Relaxed structures: WMoSTe3

In WMoSTe3, one Mo atom in 4 was replaced by Hf or Bi. All runs used one cell of 24 atoms, in which the atoms and the lattice relaxed.

WMoSTe3 (P3m1), relaxed in rVV10:
{"group": "P3m1", "cell": {"a": 3.499, "c": 13.763}, "sites": [["Mo", "1b", "1/3", "2/3", 0.2684], ["S", "1c", "2/3", "1/3", 0.3741], ["Te", "1b", "1/3", "2/3", 0.6061], ["Te", "1b", "1/3", "2/3", 0.8779], ["Te", "1c", "2/3", "1/3", 0.1311], ["W", "1c", "2/3", "1/3", 0.7423]]}

Hf substituting for Mo in WMoSTe3 (P3m1), 1 in 4, relaxed in rVV10:
{"group": "P3m1", "cell": {"a": 7.102, "c": 13.674}, "sites": [["Hf", "1a", 0, 0, 0.7232], ["Mo", "3d", 0.5023, 0.0046, 0.7295], ["S", "1b", "1/3", "2/3", 0.6295], ["S", "3d", 0.3463, 0.1732, 0.6244], ["Te", "1a", 0, 0, 0.1237], ["Te", "1a", 0, 0, 0.3938], ["Te", "1b", "1/3", "2/3", 0.8658], ["Te", "3d", 0.0006, 0.5003, 0.1235], ["Te", "3d", 0.3399, 0.17, 0.8704], ["Te", "3d", 0.5001, 0.0002, 0.3947], ["W", "1b", "1/3", "2/3", 0.2594], ["W", "3d", 0.3341, 0.1671, 0.2589]]}

Bi substituting for Mo in WMoSTe3 (P3m1), 1 in 4, spin-polarized, relaxed in rVV10:
{"group": "P3m1", "cell": {"a": 7.189, "c": 13.722}, "sites": [["Bi", "1a", 0, 0, 0.7055], ["Mo", "3d", 0.504, 0.0081, 0.732], ["S", "1b", "1/3", "2/3", 0.6351], ["S", "3d", 0.3765, 0.1882, 0.6175], ["Te", "1a", 0, 0, 0.1265], ["Te", "1a", 0, 0, 0.3933], ["Te", "1b", "1/3", "2/3", 0.8666], ["Te", "3d", 0.0001, 0.5001, 0.1263], ["Te", "3d", 0.0007, 0.5003, 0.3933], ["Te", "3d", 0.3576, 0.1788, 0.8753], ["W", "1b", "1/3", "2/3", 0.2596], ["W", "3d", 0.3337, 0.1669, 0.2599]]}
